Relaxed structures: Tl3SCl

In Tl3SCl, one Tl atom in 18 (next to 3 S) was replaced by Ca, In or Pb. All runs used one cell of 30 atoms, in which the atoms and the lattice relaxed.

Tl3SCl (C2/m), relaxed in rVV10 (our DFT code):
{"group": "C2/m", "cell": {"a": 12.279, "b": 4.179, "c": 12.351, "beta": 99.58}, "sites": [["Cl", "4i", 0.1242, 0.5, 0.4171], ["S", "4i", 0.2497, 0, 0.8481], ["Tl", "4i", 0.0971, 0, 0.2144], ["Tl", "4i", 0.1166, 0.5, 0.9273], ["Tl", "4i", 0.1246, 0, 0.6066]]}

Tl3SCl (C2/m), relaxed in r2SCAN+rVV10+SOC (our DFT code):
{"group": "C2/m", "cell": {"a": 12.222, "b": 4.038, "c": 12.056, "beta": 98.0}, "sites": [["Cl", "4i", 0.1307, 0.5, 0.4213], ["S", "4i", 0.2445, 0.5, 0.1483], ["Tl", "4i", 0.0933, 0, 0.2123], ["Tl", "4i", 0.1182, 0.5, 0.9271], ["Tl", "4i", 0.1245, 0, 0.6102]]}

Tl3SCl (C2/m), relaxed in LDA (SIESTA):
{"group": "C2/m", "cell": {"a": 11.797, "b": 4.049, "c": 11.923, "beta": 99.34}, "sites": [["Cl", "4i", 0.1253, 0.5, 0.4171], ["S", "4i", 0.2485, 0.5, 0.1519], ["Tl", "4i", 0.0924, 0, 0.215], ["Tl", "4i", 0.1143, 0.5, 0.927], ["Tl", "4i", 0.1212, 0, 0.6073]]}

Ca substituting for Tl (next to 3 S) in Tl3SCl (C2/m), 1 in 18, relaxed in r2SCAN+rVV10 (our DFT code):
30
Lattice="6.0427 -5.9466 0.0746 -6.0427 -5.9466 -0.0746 1.7448 0 -12.2914" pbc="T T T"
Tl 0.259 -9.972 -11.544
Ca 0.002 -5.947 -11.48
Tl 0.259 -1.921 -11.544
S -1.53 -7.913 -10.506
S -1.53 -3.98 -10.506
S 4.515 -5.947 -10.333
Tl 2.55 -7.951 -9.72
Tl -3.553 -5.947 -9.711
Tl 2.55 -3.942 -9.72
Tl -0.424 -7.933 -7.476
Tl 5.595 -5.947 -7.46
Tl -0.424 -3.96 -7.476
Cl 2.547 -9.879 -7.139
Cl 2.514 -5.947 -7.141
Cl 2.547 -2.015 -7.139
Cl -0.822 -9.918 -5.21
Cl -0.801 -5.947 -5.155
Cl -0.822 -1.975 -5.21
Tl -3.809 -5.947 -4.868
Tl 2.203 -7.904 -4.761
Tl 2.203 -3.989 -4.761
Tl -0.756 -8.015 -2.651
Tl -0.756 -3.878 -2.651
Tl 5.281 -5.947 -2.586
S 3.237 -7.829 -1.777
S 3.237 -4.064 -1.777
S -2.595 -5.947 -1.733
Tl 1.522 -9.921 -0.834
Tl 1.522 -1.972 -0.834
Tl 1.451 -5.947 -0.668

Ca substituting for Tl (next to 3 S) in Tl3SCl (C2/m), 1 in 18, relaxed in rVV10 (our DFT code):
30
Lattice="6.0554 -6.1799 -0.0087 -6.0554 -6.1799 0.0087 1.9195 0 -12.4259" pbc="T T T"
Tl 0.415 -10.412 -11.61
Ca 0.17 -6.18 -11.631
Tl 0.415 -1.948 -11.61
S -1.251 -8.195 -10.57
S -1.251 -4.165 -10.57
S 4.59 -6.18 -10.512
Tl 2.702 -8.331 -9.78
Tl 2.702 -4.029 -9.78
Tl -3.324 -6.18 -9.707
Tl 5.676 -6.18 -7.6
Tl -0.323 -8.239 -7.494
Tl -0.323 -4.121 -7.494
Cl 2.535 -6.18 -7.322
Cl 2.617 -10.294 -7.238
Cl 2.617 -2.065 -7.238
Cl -0.684 -10.335 -5.212
Cl -0.684 -2.025 -5.212
Cl -0.671 -6.18 -5.137
Tl 2.289 -8.194 -4.866
Tl -3.757 -6.18 -4.858
Tl 2.289 -4.166 -4.866
Tl -0.775 -8.319 -2.701
Tl 5.305 -6.18 -2.688
Tl -0.775 -4.041 -2.701
S 3.235 -8.141 -1.872
S 3.235 -4.219 -1.872
S -2.662 -6.18 -1.738
Tl 1.53 -10.277 -0.863
Tl 1.53 -2.083 -0.863
Tl 1.419 -6.18 -0.785

Ca substituting for Tl (next to 3 S) in Tl3SCl (C2/m), 1 in 18, relaxed in r2SCAN+rVV10+SOC (our DFT code):
30
Lattice="6.0414 -5.9004 0.0925 -6.0414 -5.9004 -0.0925 1.7072 0 -12.2305" pbc="T T T"
Tl 0.229 -9.873 -11.486
Tl 0.229 -1.928 -11.486
Ca -0.018 -5.9 -11.399
S -1.598 -7.858 -10.464
S -1.598 -3.943 -10.464
S 4.507 -5.9 -10.272
Tl 2.515 -7.866 -9.686
Tl -3.613 -5.9 -9.694
Tl 2.515 -3.935 -9.686
Tl -0.458 -7.869 -7.454
Tl -0.458 -3.932 -7.454
Tl 5.576 -5.9 -7.409
Cl 2.521 -9.793 -7.105
Cl 2.506 -5.9 -7.089
Cl 2.521 -2.008 -7.105
Cl -0.856 -9.829 -5.194
Cl -0.856 -1.972 -5.194
Cl -0.838 -5.9 -5.142
Tl -3.821 -5.9 -4.863
Tl 2.189 -7.843 -4.725
Tl 2.189 -3.958 -4.725
Tl -0.744 -7.948 -2.633
Tl 5.284 -5.9 -2.557
Tl -0.744 -3.853 -2.633
S 3.249 -7.772 -1.744
S -2.581 -5.9 -1.717
S 3.249 -4.029 -1.744
Tl 1.523 -9.854 -0.838
Tl 1.523 -1.947 -0.838
Tl 1.464 -5.9 -0.657

Ca substituting for Tl (next to 3 S) in Tl3SCl (C2/m), 1 in 18, relaxed in LDA (SIESTA):
30
Lattice="5.8634 -5.9205 0.0114 -5.8634 -5.9205 -0.0114 1.818 0 -12.009" pbc="T T T"
Tl 0.4 -9.937 -11.247
Ca 0.144 -5.921 -11.229
Tl 0.4 -1.904 -11.247
S -1.338 -7.862 -10.206
S -1.338 -3.98 -10.206
S 4.464 -5.921 -10.105
Tl 2.534 -7.938 -9.47
Tl 2.534 -3.903 -9.47
Tl -3.352 -5.921 -9.43
Tl -0.319 -7.881 -7.278
Tl 5.545 -5.921 -7.308
Tl -0.319 -3.96 -7.278
Cl 2.517 -9.825 -7.009
Cl 2.487 -5.921 -7.037
Cl 2.517 -2.016 -7.009
Cl -0.689 -9.875 -5.048
Cl -0.691 -5.921 -4.983
Cl -0.689 -1.966 -5.048
Tl 2.167 -7.851 -4.689
Tl -3.688 -5.921 -4.707
Tl 2.167 -3.99 -4.689
Tl -0.692 -7.965 -2.588
Tl 5.19 -5.921 -2.584
Tl -0.692 -3.876 -2.588
S 3.153 -7.797 -1.813
S 3.153 -4.044 -1.813
S -2.566 -5.921 -1.722
Tl 1.443 -9.862 -0.819
Tl 1.443 -1.979 -0.819
Tl 1.383 -5.921 -0.698

In substituting for Tl (next to 3 S) in Tl3SCl (C2/m), 1 in 18, relaxed in r2SCAN+rVV10 (our DFT code):
30
Lattice="6.1106 -6.0925 0.0439 -6.1106 -6.0925 -0.0439 1.8272 0 -11.9465" pbc="T T T"
Tl 0.25 -10.096 -11.151
Tl 0.25 -2.089 -11.151
In 0.177 -6.092 -10.953
S -1.53 -8.034 -10.235
S 4.622 -6.092 -10.18
S -1.53 -4.151 -10.235
Tl -3.584 -6.092 -9.484
Tl 2.572 -8.028 -9.4
Tl 2.572 -4.157 -9.4
Tl -0.447 -8.06 -7.308
Tl 5.737 -6.092 -7.261
Tl -0.447 -4.125 -7.308
Cl 2.639 -10.277 -6.871
Cl 2.619 -6.092 -6.945
Cl 2.639 -1.908 -6.871
Cl -0.831 -10.131 -5.095
Cl -0.831 -2.054 -5.095
Cl -0.771 -6.092 -4.918
Tl 2.205 -8.153 -4.685
Tl 2.205 -4.032 -4.685
Tl -3.776 -6.092 -4.615
Tl 5.22 -6.092 -2.574
Tl -0.691 -8.216 -2.515
Tl -0.691 -3.969 -2.515
S 3.293 -8.177 -1.786
S 3.293 -4.008 -1.786
S -2.456 -6.092 -1.575
Tl 1.603 -10.294 -0.89
Tl 1.603 -1.891 -0.89
Tl 1.496 -6.092 -0.819

In substituting for Tl (next to 3 S) in Tl3SCl (C2/m), 1 in 18, relaxed in rVV10 (our DFT code):
30
Lattice="6.1309 -6.2665 -0.0373 -6.1309 -6.2665 0.0373 1.9937 0 -12.1571" pbc="T T T"
Tl 0.432 -10.394 -11.292
Tl 0.432 -2.139 -11.292
In 0.352 -6.266 -11.211
S -1.349 -8.272 -10.336
S 4.829 -6.266 -10.34
S -1.349 -4.261 -10.336
Tl 2.757 -8.282 -9.574
Tl 2.757 -4.251 -9.574
Tl -3.426 -6.266 -9.538
Tl -0.35 -8.342 -7.374
Tl 5.838 -6.266 -7.392
Tl -0.35 -4.191 -7.374
Cl 2.671 -10.5 -7.076
Cl 2.655 -6.266 -7.117
Cl 2.671 -2.033 -7.076
Cl -0.706 -10.44 -5.079
Cl -0.706 -2.093 -5.079
Cl -0.688 -6.266 -5.031
Tl 2.298 -8.368 -4.805
Tl 2.298 -4.165 -4.805
Tl -3.771 -6.266 -4.701
Tl 5.312 -6.266 -2.653
Tl -0.722 -8.389 -2.584
Tl -0.722 -4.144 -2.584
S 3.34 -8.386 -1.877
S 3.34 -4.147 -1.877
S -2.634 -6.266 -1.691
Tl 1.579 -10.496 -0.915
Tl 1.541 -6.266 -0.859
Tl 1.579 -2.037 -0.915

In substituting for Tl (next to 3 S) in Tl3SCl (C2/m), 1 in 18, relaxed in r2SCAN+rVV10+SOC (our DFT code):
30
Lattice="6.0941 -6.0561 0.0644 -6.0941 -6.0561 -0.0644 1.7818 0 -11.8882" pbc="T T T"
Tl 0.213 -10.038 -11.099
Tl 0.213 -2.074 -11.099
In 0.14 -6.056 -10.892
S -1.575 -7.991 -10.204
S -1.575 -4.121 -10.204
S 4.559 -6.056 -10.133
Tl -3.619 -6.056 -9.465
Tl 2.511 -7.976 -9.352
Tl 2.511 -4.136 -9.352
Tl -0.471 -7.998 -7.288
Tl -0.471 -4.114 -7.288
Tl 5.693 -6.056 -7.224
Cl 2.599 -6.056 -6.893
Cl 2.619 -10.222 -6.82
Cl 2.619 -1.89 -6.82
Cl -0.855 -10.062 -5.098
Cl -0.855 -2.05 -5.098
Cl -0.793 -6.056 -4.893
Tl 2.183 -8.108 -4.647
Tl -3.78 -6.056 -4.603
Tl 2.183 -4.005 -4.647
Tl 5.208 -6.056 -2.555
Tl -0.681 -8.17 -2.497
Tl -0.681 -3.942 -2.497
S 3.289 -8.129 -1.754
S 3.289 -3.983 -1.754
S -2.428 -6.056 -1.564
Tl 1.596 -10.241 -0.885
Tl 1.596 -1.871 -0.885
Tl 1.49 -6.056 -0.814

In substituting for Tl (next to 3 S) in Tl3SCl (C2/m), 1 in 18, relaxed in LDA (SIESTA):
30
Lattice="5.8962 -6.0449 -0.0116 -5.8962 -6.0449 0.0116 1.8702 0 -11.7427" pbc="T T T"
Tl 0.4 -10.008 -10.937
Tl 0.4 -2.082 -10.937
In 0.32 -6.045 -10.78
S -1.38 -7.981 -10.008
S 4.603 -6.045 -9.99
S -1.38 -4.109 -10.008
Tl -3.417 -6.045 -9.251
Tl 2.569 -7.986 -9.222
Tl 2.569 -4.104 -9.222
Tl -0.332 -7.99 -7.153
Tl -0.332 -4.1 -7.153
Tl 5.628 -6.045 -7.137
Cl 2.56 -10.176 -6.822
Cl 2.562 -6.045 -6.838
Cl 2.56 -1.913 -6.822
Cl -0.711 -10.032 -4.956
Cl -0.711 -2.058 -4.956
Cl -0.658 -6.045 -4.806
Tl 2.15 -8.101 -4.636
Tl 2.15 -3.989 -4.636
Tl -3.647 -6.045 -4.507
Tl 5.087 -6.045 -2.61
Tl -0.626 -8.139 -2.493
Tl -0.626 -3.951 -2.493
S 3.179 -8.099 -1.791
S 3.179 -3.991 -1.791
S -2.42 -6.045 -1.598
Tl 1.484 -10.195 -0.894
Tl 1.484 -1.895 -0.894
Tl 1.41 -6.045 -0.801

Pb substituting for Tl (next to 3 S) in Tl3SCl (C2/m), 1 in 18, relaxed in r2SCAN+rVV10 (our DFT code):
30
Lattice="6.086 -5.9813 0.0565 -6.086 -5.9813 -0.0565 1.7945 0 -12.2265" pbc="T T T"
Tl 0.26 -10.004 -11.442
Pb 0.158 -5.981 -11.4
Tl 0.26 -1.959 -11.442
S -1.527 -7.91 -10.441
S 4.47 -5.981 -10.388
S -1.527 -4.053 -10.441
Tl 2.566 -8.001 -9.631
Tl -3.581 -5.981 -9.625
Tl 2.566 -3.961 -9.631
Tl 5.591 -5.981 -7.478
Tl -0.42 -7.983 -7.431
Tl -0.42 -3.979 -7.431
Cl 2.529 -5.981 -7.118
Cl 2.597 -10.001 -7.022
Cl 2.597 -1.961 -7.022
Cl -0.809 -10.004 -5.192
Cl -0.809 -1.959 -5.192
Cl -0.795 -5.981 -5.136
Tl -3.822 -5.981 -4.821
Tl 2.247 -7.954 -4.741
Tl 2.247 -4.009 -4.741
Tl -0.727 -8.03 -2.633
Tl 5.33 -5.981 -2.569
Tl -0.727 -3.933 -2.633
S 3.35 -7.961 -1.808
S 3.35 -4.002 -1.808
S -2.603 -5.981 -1.691
Tl 1.534 -9.955 -0.834
Tl 1.5 -5.981 -0.82
Tl 1.534 -2.008 -0.834

Pb substituting for Tl (next to 3 S) in Tl3SCl (C2/m), 1 in 18, relaxed in rVV10 (our DFT code):
30
Lattice="6.1143 -6.1704 -0.0234 -6.1143 -6.1704 0.0234 1.9648 0 -12.3879" pbc="T T T"
Tl 0.432 -10.314 -11.565
Tl 0.432 -2.026 -11.565
Pb 0.337 -6.17 -11.522
S -1.334 -8.15 -10.504
S 4.681 -6.17 -10.539
S -1.334 -4.191 -10.504
Tl 2.753 -8.256 -9.754
Tl 2.753 -4.085 -9.754
Tl -3.432 -6.17 -9.664
Tl 5.72 -6.17 -7.588
Tl -0.338 -8.233 -7.478
Tl -0.338 -4.107 -7.478
Cl 2.567 -6.17 -7.281
Cl 2.643 -10.321 -7.165
Cl 2.643 -2.019 -7.165
Cl -0.7 -10.324 -5.205
Cl -0.7 -2.017 -5.205
Cl -0.697 -6.17 -5.149
Tl 2.324 -8.203 -4.868
Tl 2.324 -4.138 -4.868
Tl -3.777 -6.17 -4.837
Tl -0.733 -8.279 -2.68
Tl 5.348 -6.17 -2.688
Tl -0.733 -4.062 -2.68
S 3.343 -8.216 -1.904
S 3.343 -4.125 -1.904
S -2.632 -6.17 -1.699
Tl 1.538 -10.271 -0.871
Tl 1.503 -6.17 -0.865
Tl 1.538 -2.07 -0.871

Pb substituting for Tl (next to 3 S) in Tl3SCl (C2/m), 1 in 18, relaxed in r2SCAN+rVV10+SOC (our DFT code):
30
Lattice="6.0862 -5.9366 0.0845 -6.0862 -5.9366 -0.0845 1.7378 0 -12.1656" pbc="T T T"
Tl 0.208 -9.923 -11.384
Tl 0.208 -1.951 -11.384
Pb 0.104 -5.937 -11.332
S -1.607 -7.857 -10.409
S -1.607 -4.017 -10.409
S 4.41 -5.937 -10.335
Tl 2.501 -7.935 -9.578
Tl -3.649 -5.937 -9.613
Tl 2.501 -3.939 -9.578
Tl -0.465 -7.917 -7.417
Tl 5.556 -5.937 -7.424
Tl -0.465 -3.956 -7.417
Cl 2.521 -5.937 -7.053
Cl 2.573 -9.925 -6.971
Cl 2.573 -1.948 -6.971
Cl -0.842 -9.921 -5.185
Cl -0.842 -1.952 -5.185
Cl -0.834 -5.937 -5.126
Tl -3.843 -5.937 -4.817
Tl 2.229 -7.896 -4.699
Tl 2.229 -3.978 -4.699
Tl -0.719 -7.968 -2.621
Tl -0.719 -3.906 -2.621
Tl 5.334 -5.937 -2.536
S 3.36 -7.905 -1.774
S 3.36 -3.968 -1.774
S -2.596 -5.937 -1.688
Tl 1.535 -9.887 -0.831
Tl 1.516 -5.937 -0.818
Tl 1.535 -1.986 -0.831

Pb substituting for Tl (next to 3 S) in Tl3SCl (C2/m), 1 in 18, relaxed in LDA (SIESTA):
30
Lattice="5.8922 -5.9466 -0.0035 -5.8922 -5.9466 0.0035 1.8555 0 -11.9717" pbc="T T T"
Tl 0.396 -9.937 -11.174
Pb 0.34 -5.947 -11.154
Tl 0.396 -1.956 -11.174
S 4.452 -5.947 -10.167
S -1.362 -7.874 -10.15
S -1.362 -4.019 -10.15
Tl 2.555 -7.96 -9.414
Tl -3.395 -5.947 -9.354
Tl 2.555 -3.933 -9.414
Tl -0.309 -7.939 -7.251
Tl 5.527 -5.947 -7.327
Tl -0.309 -3.954 -7.251
Cl 2.482 -5.947 -7.015
Cl 2.545 -9.936 -6.923
Cl 2.545 -1.957 -6.923
Cl -0.691 -9.953 -5.029
Cl -0.691 -5.947 -4.989
Cl -0.691 -1.941 -5.029
Tl 2.187 -7.907 -4.684
Tl -3.699 -5.947 -4.676
Tl 2.187 -3.986 -4.684
Tl -0.66 -7.971 -2.6
Tl 5.221 -5.947 -2.578
Tl -0.66 -3.922 -2.6
S 3.238 -7.91 -1.836
S 3.238 -3.983 -1.836
S -2.549 -5.947 -1.701
Tl 1.454 -9.896 -0.831
Tl 1.435 -5.947 -0.828
Tl 1.454 -1.997 -0.831
